Relaxed structures: V2Ni

Hydrostatic pressure was applied to V2Ni. The atoms and the lattice relaxed at each pressure.

V2Ni (Fm-3m), at 3 GPa, relaxed in PBE (VASP):
{"group": "Fm-3m", "cell": {"a": 5.552}, "sites": [["Ni", "4a", 0, 0, 0], ["V", "8c", 0.25, 0.25, 0.25]]}

V2Ni (Fm-3m), at 6 GPa, relaxed in PBE (VASP):
{"group": "Fm-3m", "cell": {"a": 5.521}, "sites": [["Ni", "4a", 0, 0, 0], ["V", "8c", 0.25, 0.25, 0.25]]}

V2Ni (Fm-3m), at 12 GPa, relaxed in PBE (VASP):
{"group": "Fm-3m", "cell": {"a": 5.464}, "sites": [["Ni", "4a", 0, 0, 0], ["V", "8c", 0.25, 0.25, 0.25]]}
